Relaxed structures from a DFT study of interstitial B in LiNbO3 (R3c)

They can include metastable forms and reference structures, such as a clean host or a free molecule. Learned potentials proposed many of the starting structures, and made any amorphous part.

A periodic cell (1 B, 16 Li, 16 Nb and 48 O atoms, net moment 1 μB), relaxed in DD-RSH-CAM:
81
Lattice="-5.1376 -8.8986 0 -10.2753 0 0 -5.1376 -2.9662 -9.2559" pbc="T T T"
Li -15.406 -3.016 -9.239
Nb -17.993 -10.361 -8.564
Nb -15.369 -5.958 -8.582
Nb -12.858 -10.362 -8.523
Nb -10.298 -5.951 -8.485
O -14.47 -10.558 -7.667
O -9.362 -10.546 -7.711
O -12.228 -8.853 -7.66
O -14.404 -7.248 -7.658
O -6.741 -6.137 -7.7
O -14.789 -4.445 -7.676
O -11.908 -2.809 -7.69
O -6.726 -2.786 -7.65
O -17.349 -8.914 -7.631
O -9.279 -7.213 -7.599
O -11.923 -6.131 -7.625
O -9.657 -4.406 -7.637
Li -7.715 -4.463 -7.343
Li -12.912 -4.47 -7.025
Li -15.385 -8.883 -6.929
Li -10.288 -8.891 -6.917
Nb -7.624 -7.434 -6.304
Nb -10.368 -2.892 -6.343
Nb -5.065 -2.919 -6.301
Nb -12.87 -7.407 -6.214
O -13.733 -3.17 -5.39
O -16.046 -10.344 -5.32
O -10.944 -10.264 -5.315
O -13.867 -8.711 -5.339
O -16.339 -7.686 -5.325
O -11.276 -7.615 -5.322
O -13.517 -5.909 -5.327
O -8.576 -3.087 -5.296
O -8.776 -8.695 -5.244
O -8.362 -5.85 -5.242
O -11.313 -4.32 -5.229
O -5.945 -4.33 -5.017
Li -15.382 -6.129 -4.817
Li -12.787 -10.29 -4.697
Li -7.705 -10.331 -4.657
Li -10.357 -6.082 -4.581
Nb -8.047 -4.409 -4.146
Nb -10.232 -8.988 -4.017
Nb -12.731 -4.396 -4.026
Nb -15.394 -8.933 -3.889
B -5.769 -4.296 -3.583
O -6.493 -5.536 -3.099
O -4.434 -4.412 -3.081
O -6.702 -3.212 -3.106
O -11.94 -9.215 -3.012
O -6.742 -9.124 -3.006
O -14.783 -7.397 -3.027
O -9.779 -7.339 -3.029
O -11.973 -5.726 -2.971
O -9.44 -4.624 -2.983
O -12.257 -2.917 -3.002
O -9.234 -1.357 -3.043
O -4.112 -1.26 -2.959
Li -12.837 -7.445 -2.452
Li -7.871 -7.546 -2.291
Li -10.29 -2.984 -2.239
Li -5.031 -2.755 -2.087
Nb -10.309 -5.988 -1.609
Nb -5.156 -5.955 -1.562
Nb -2.55 -1.489 -1.587
Nb -7.678 -1.428 -1.617
O -13.773 -6.14 -0.75
O -8.704 -2.799 -0.77
O -13.485 -8.909 -0.711
O -8.313 -8.859 -0.711
O -11.303 -7.263 -0.704
O -6.16 -7.228 -0.733
O -8.663 -6.187 -0.744
O -10.903 -4.432 -0.715
O -3.568 -2.752 -0.669
O -11.202 -1.705 -0.718
O -6.075 -1.738 -0.698
O -5.728 -4.455 -0.608
Li -10.268 -8.925 -0.125
Li -7.703 -4.454 -0.082
Li -12.794 -4.41 -0.084

A periodic cell (1 B, 16 Li, 16 Nb and 48 O atoms, charge -1), relaxed in DD-RSH-CAM:
81
Lattice="-5.1376 -8.8986 0 -10.2753 0 0 -5.1376 -2.9662 -9.2559" pbc="T T T"
Li -10.273 -11.81 -9.157
Nb -12.809 -10.348 -8.563
Nb -17.962 -10.406 -8.482
Nb -15.367 -5.915 -8.504
Nb -10.249 -5.95 -8.541
O -14.479 -10.645 -7.697
O -9.236 -7.236 -7.683
O -6.742 -6.186 -7.658
O -9.611 -4.445 -7.663
O -11.799 -2.834 -7.666
O -9.304 -10.671 -7.622
O -17.33 -8.908 -7.59
O -12.25 -8.836 -7.642
O -14.394 -7.238 -7.602
O -11.867 -6.157 -7.636
O -14.752 -4.459 -7.577
O -6.763 -2.749 -7.594
Li -15.398 -8.972 -6.969
Li -10.243 -8.973 -7.005
Li -12.749 -4.443 -6.977
Li -7.655 -4.426 -6.934
Nb -10.215 -2.975 -6.253
Nb -12.882 -7.356 -6.235
Nb -7.675 -7.374 -6.221
Nb -5.17 -2.971 -6.127
O -10.974 -10.187 -5.455
O -15.94 -10.324 -5.387
O -8.731 -8.663 -5.396
O -13.465 -5.817 -5.377
O -6.197 -4.395 -5.387
O -11.254 -4.243 -5.366
O -13.823 -8.654 -5.296
O -16.372 -7.653 -5.277
O -11.23 -7.55 -5.285
O -8.36 -5.91 -5.338
O -8.622 -3.203 -5.33
O -13.493 -2.828 -5.341
Li -17.786 -10.059 -4.831
Li -7.688 -1.512 -4.679
Li -5.135 -5.918 -4.567
Li -10.299 -5.827 -4.584
B -4.084 -2.697 -4.231
Nb -10.373 -8.812 -4.045
Nb -15.37 -8.947 -3.883
Nb -7.665 -4.498 -3.902
Nb -12.83 -4.319 -3.947
O -4.122 -1.537 -3.388
O -6.773 -9.212 -3.077
O -11.876 -9.172 -3.019
O -9.635 -7.494 -2.998
O -6.698 -5.796 -3.003
O -9.303 -4.736 -3.035
O -7.078 -2.991 -2.994
O -9.233 -1.365 -3.029
O -14.791 -7.537 -2.901
O -11.791 -5.777 -2.916
O -4.15 -5.019 -2.899
O -12.042 -2.988 -2.918
Li -12.818 -7.367 -2.268
Li -7.722 -7.44 -2.264
Li -10.166 -3.065 -2.331
Li -5.185 -3.128 -2.214
Nb -10.357 -5.946 -1.612
Nb -5.084 -5.944 -1.574
Nb -7.692 -1.496 -1.584
Nb -2.477 -1.531 -1.596
O -8.336 -8.945 -0.792
O -3.582 -2.808 -0.782
O -13.448 -8.92 -0.687
O -11.298 -7.265 -0.677
O -6.173 -7.298 -0.683
O -8.658 -6.213 -0.72
O -10.854 -4.429 -0.663
O -5.758 -4.431 -0.679
O -8.716 -2.799 -0.695
O -6.067 -1.74 -0.716
O -13.798 -6.216 -0.58
O -11.212 -1.678 -0.621
Li -7.706 -4.515 -0.079
Li -10.248 -8.882 -0.007
Li -12.818 -4.466 -0.025

A periodic cell (1 B, 16 Li, 16 Nb and 48 O atoms, charge +2, net moment 1 μB), relaxed in DD-RSH-CAM:
81
Lattice="-5.1376 -8.8986 0 -10.2753 0 0 -5.1376 -2.9662 -9.2559" pbc="T T T"
Li -10.218 -3.01 -9.251
Li -12.838 -7.45 -9.208
Nb -17.805 -10.335 -8.63
Nb -15.386 -6.044 -8.629
Nb -12.87 -10.402 -8.494
Nb -10.314 -5.901 -8.532
Li -10.341 -8.779 -8.244
O -12.243 -8.86 -7.673
O -17.33 -8.844 -7.692
O -9.277 -7.219 -7.696
O -14.747 -4.324 -7.659
O -14.482 -10.631 -7.62
O -14.412 -7.23 -7.619
O -11.899 -6.178 -7.615
O -6.833 -6.104 -7.553
O -9.695 -4.392 -7.643
O -11.877 -2.762 -7.609
O -6.699 -2.767 -7.558
O -9.304 -10.326 -7.377
Li -7.821 -4.396 -6.953
Li -15.382 -8.898 -6.898
Li -12.815 -4.481 -6.944
Nb -7.638 -7.248 -6.349
Nb -5.141 -3.283 -6.309
B -9.522 -9.757 -6.164
Nb -12.826 -7.441 -6.181
Nb -10.314 -2.982 -6.195
O -10.601 -10.254 -5.472
O -8.767 -8.866 -5.491
O -16.038 -10.367 -5.299
O -13.87 -8.728 -5.329
O -16.418 -7.681 -5.329
O -13.475 -5.926 -5.319
O -8.394 -5.942 -5.281
O -6.177 -4.373 -5.296
O -11.316 -4.272 -5.32
O -13.84 -3.25 -5.302
O -8.675 -3.24 -5.324
O -11.251 -7.641 -5.23
Li -10.314 -5.939 -4.701
Li -15.399 -6.038 -4.622
Li -7.876 -1.515 -4.574
Li -12.783 -1.585 -4.491
Nb -15.459 -8.916 -3.912
Nb -12.872 -4.478 -3.892
Nb -7.748 -4.46 -3.882
Nb -10.323 -8.851 -3.808
O -7.121 -2.936 -3.053
O -6.783 -9.151 -3.013
O -11.931 -9.136 -3.001
O -14.838 -7.38 -3.032
O -9.628 -7.375 -2.991
O -11.873 -5.77 -2.998
O -6.759 -5.756 -2.965
O -9.379 -4.673 -2.99
O -4.222 -4.702 -2.988
O -12.27 -2.945 -3.021
O -9.283 -1.281 -3.003
O -4.151 -1.267 -3
Li -12.908 -7.418 -2.399
Li -10.328 -2.927 -2.381
Li -7.721 -7.456 -2.283
Li -5.143 -2.94 -2.343
Nb -5.184 -5.951 -1.653
Nb -10.253 -5.882 -1.623
Nb -7.747 -1.49 -1.558
Nb -2.592 -1.498 -1.571
O -8.301 -8.867 -0.673
O -11.295 -7.266 -0.693
O -8.704 -6.179 -0.674
O -10.963 -4.453 -0.72
O -8.688 -2.815 -0.714
O -3.616 -2.778 -0.714
O -11.236 -1.736 -0.717
O -6.099 -1.736 -0.711
O -13.498 -8.885 -0.648
O -6.139 -7.218 -0.637
O -13.878 -6.209 -0.625
O -5.753 -4.499 -0.618
Li -10.325 -0.07 -0.185
Li -2.675 -4.452 -0.094

A periodic cell (16 Li, 16 Nb and 48 O atoms), relaxed in HSE06:
80
Lattice="-5.1376 -8.8986 0 -10.2753 0 0 -5.1376 -2.9662 -9.2559" pbc="T T T"
Nb -17.985 -10.384 -8.554
Nb -12.853 -10.38 -8.552
Nb -10.282 -5.937 -8.553
Nb -15.421 -5.934 -8.548
O -14.489 -10.604 -7.681
O -9.351 -10.607 -7.683
O -17.358 -8.865 -7.676
O -12.215 -8.867 -7.67
O -14.424 -7.246 -7.672
O -9.289 -7.248 -7.67
O -11.922 -6.155 -7.68
O -6.785 -6.15 -7.682
O -14.782 -4.419 -7.675
O -9.648 -4.414 -7.676
O -11.853 -2.798 -7.679
O -6.714 -2.798 -7.677
Li -10.275 -8.911 -6.968
Li -7.714 -4.452 -7.006
Li -12.845 -4.449 -6.972
Li -15.42 -8.91 -6.948
Nb -12.852 -7.415 -6.237
Nb -7.718 -7.42 -6.236
Nb -10.283 -2.972 -6.242
Nb -5.148 -2.968 -6.239
O -16.051 -10.341 -5.37
O -10.918 -10.348 -5.367
O -13.859 -8.728 -5.366
O -8.719 -8.734 -5.37
O -16.361 -7.634 -5.354
O -13.483 -5.898 -5.36
O -8.355 -5.902 -5.363
O -11.29 -4.277 -5.367
O -6.147 -4.282 -5.362
O -13.789 -3.184 -5.353
O -8.653 -3.18 -5.355
O -11.224 -7.628 -5.35
Li -17.977 -10.381 -4.658
Li -10.281 -5.953 -4.636
Li -5.144 -5.928 -4.634
Li -7.715 -1.487 -4.639
Nb -15.419 -8.9 -3.926
Nb -10.283 -8.904 -3.921
Nb -7.709 -4.455 -3.93
Nb -12.85 -4.447 -3.928
O -11.922 -9.12 -3.055
O -6.781 -9.126 -3.054
O -4.207 -4.673 -3.053
O -14.79 -7.379 -3.046
O -9.647 -7.388 -3.046
O -11.848 -5.761 -3.05
O -6.709 -5.762 -3.048
O -9.348 -4.675 -3.049
O -12.217 -2.934 -3.043
O -7.085 -2.934 -3.047
O -9.282 -1.314 -3.048
O -4.151 -1.317 -3.043
Li -12.85 -7.411 -2.35
Li -7.709 -7.425 -2.315
Li -10.265 -2.982 -2.33
Li -5.156 -2.982 -2.333
Nb -10.285 -5.933 -1.613
Nb -5.146 -5.937 -1.611
Nb -7.72 -1.484 -1.609
Nb -2.578 -1.485 -1.61
O -13.49 -8.864 -0.739
O -8.346 -8.86 -0.741
O -11.288 -7.247 -0.739
O -6.151 -7.247 -0.739
O -13.789 -6.144 -0.732
O -8.651 -6.148 -0.727
O -10.918 -4.414 -0.739
O -5.778 -4.409 -0.741
O -8.726 -2.798 -0.746
O -3.583 -2.797 -0.731
O -11.228 -1.695 -0.719
O -6.091 -1.7 -0.725
Li -10.282 -8.902 -0.027
Li -5.144 -8.896 -0.01
Li -12.844 -4.447 -0.033
Li -7.71 -4.448 -0.035

A periodic cell (1 B, 16 Li, 16 Nb and 48 O atoms, charge +1), relaxed in r2SCAN:
81
Lattice="-5.1376 -8.8986 0 -10.2753 0 0 -5.1376 -2.9662 -9.2559" pbc="T T T"
Li -12.847 -7.42 -9.24
Nb -17.982 -10.381 -8.603
Nb -12.871 -10.289 -8.56
Nb -15.311 -5.951 -8.552
Nb -10.351 -6.01 -8.555
O -6.79 -2.97 -7.852
O -6.879 -5.995 -7.848
O -9.46 -4.396 -7.837
O -9.393 -10.608 -7.733
O -17.329 -8.816 -7.729
O -11.817 -2.832 -7.727
O -14.498 -10.496 -7.627
O -12.127 -8.814 -7.634
O -14.415 -7.341 -7.629
O -9.352 -7.312 -7.628
O -11.994 -6.088 -7.626
O -14.681 -4.443 -7.623
Li -15.446 -8.907 -6.914
Li -10.258 -8.93 -6.914
Li -12.829 -4.416 -6.91
Li -7.706 -4.452 -6.713
Nb -7.718 -7.388 -6.289
Nb -10.244 -2.975 -6.297
Nb -5.154 -2.986 -6.284
Nb -12.846 -7.418 -6.188
O -16.071 -10.344 -5.414
O -10.94 -10.334 -5.404
O -8.692 -8.754 -5.417
O -16.335 -7.615 -5.389
O -8.386 -5.855 -5.396
O -11.275 -4.287 -5.382
O -6.153 -4.337 -5.396
O -8.585 -3.162 -5.388
O -13.768 -3.144 -5.405
O -13.831 -8.789 -5.312
O -11.165 -7.591 -5.309
O -13.535 -5.877 -5.306
Li -17.975 -10.379 -5.055
Li -5.167 -5.956 -4.616
Li -10.276 -5.895 -4.617
Li -7.672 -1.497 -4.616
Nb -15.416 -8.943 -3.941
Nb -10.238 -8.878 -3.935
Nb -12.874 -4.432 -3.937
Nb -7.706 -4.447 -3.909
O -6.873 -9.262 -3.103
O -11.898 -9.119 -3.057
O -14.792 -7.389 -3.054
O -9.567 -7.344 -3.059
O -6.733 -5.838 -3.068
O -9.398 -4.61 -3.07
O -4.272 -4.617 -3.058
O -6.99 -2.911 -3.066
O -12.287 -2.772 -3.095
O -9.279 -1.393 -3.058
O -3.959 -1.326 -3.108
O -11.85 -5.749 -3.046
B -2.569 -1.484 -2.67
Li -7.721 -7.595 -2.261
Li -12.848 -7.422 -2.307
Li -10.421 -2.862 -2.261
Li -4.977 -2.893 -2.261
Nb -10.26 -5.898 -1.634
Nb -5.177 -5.934 -1.642
Nb -7.69 -1.515 -1.634
O -13.487 -8.849 -0.778
O -11.287 -7.258 -0.776
O -6.16 -7.294 -0.761
O -13.771 -6.145 -0.769
O -10.945 -4.375 -0.751
O -6.021 -1.686 -0.752
O -8.515 -8.699 -0.699
O -8.597 -6.056 -0.704
O -5.875 -4.415 -0.706
O -3.628 -3.015 -0.687
O -8.654 -2.882 -0.707
O -10.983 -1.637 -0.699
Nb -2.568 -1.48 -0.273
Li -10.366 -8.867 -0.074
Li -15.342 -8.839 -0.072
Li -12.83 -4.541 -0.066
